Relaxed structures: TiSnSe4

One point defect at a time was put into TiSnSe4: Sn vacancy; Ti-on-Sn antisite; H interstitial. The perfect cell has 24 atoms. Its lattice was held, and the atoms relaxed.

A neutral Sn vacancy in TiSnSe4 (P-3m1), 24-atom cell, relaxed in PBE+D3(BJ) (VASP):
23
Lattice="3.6835 -6.3799 0 3.6835 6.3799 0 0 0 11.8586" pbc="T T T"
Sn 1.722 -2.909 0.017
Sn 5.362 -3.145 0.186
Sn 3.967 0.09 0.181
Se 1.234 -0.349 0.891
Se 5.741 -1 1.662
Se 3.415 -3.854 1.765
Se 3.652 2.216 1.753
Se 1.979 0.993 4.427
Se 5.678 1.02 4.444
Se 3.859 4.192 4.419
Se 3.826 -2.184 4.453
Ti 3.793 -0.134 5.906
Ti 0.089 0.02 5.885
Ti 2.038 3.172 5.865
Ti 1.988 -3.228 5.967
Se 3.822 2.06 7.318
Se 3.86 -4.322 7.407
Se 1.987 -1.118 7.4
Se 5.684 -1.125 7.381
Se 3.438 3.274 10.079
Se 3.633 -1.89 10.232
Se 5.754 1.24 10.308
Se 0.75 0.515 10.576

A neutral Ti-on-Sn antisite in TiSnSe4 (P-3m1), 24-atom cell, relaxed in PBE+D3(BJ) (VASP):
{"group": "P-3m1", "cell": {"a": 7.367, "c": 11.859}, "sites": [["Se", "2d", "1/3", "2/3", 0.1389], ["Se", "2d", "1/3", "2/3", 0.624], ["Se", "6i", 0.1585, 0.317, 0.865], ["Se", "6i", 0.1664, 0.3329, 0.3756], ["Sn", "3e", 0, 0.5, 0], ["Ti", "1a", 0, 0, 0], ["Ti", "1b", 0, 0, 0.5], ["Ti", "3f", 0, 0.5, 0.5]]}

A neutral H interstitial in TiSnSe4 (P-3m1), 24-atom cell, relaxed in PBE+D3(BJ) (VASP):
25
Lattice="3.6835 -6.3799 0 3.6835 6.3799 0 0 0 11.8586" pbc="T T T"
Se 3.663 -4.201 1.609
Se 1.808 -0.989 1.609
Se 5.517 -0.988 1.609
Se 3.663 2.194 1.618
H 3.652 -2.053 3.116
Se 1.82 1.13 4.469
Se 5.505 1.13 4.469
Se 3.663 4.322 4.469
Se 3.662 -2.059 4.621
Ti 3.662 -6.312 6.03
Ti 3.662 0.212 5.962
Ti 1.947 3.185 5.96
Ti 5.379 3.185 5.962
Se 3.663 -4.159 7.391
Se 1.843 -1.009 7.392
Se 5.481 -1.009 7.391
Se 3.662 2.194 7.526
Se 3.663 -2.06 10.187
Se 1.824 1.133 10.177
Se 5.501 1.133 10.176
Se 3.663 4.317 10.177
Sn 3.662 -6.312 11.79
Sn 1.82 -3.123 11.828
Sn 5.506 -3.123 11.828
Sn 3.663 0.069 11.828
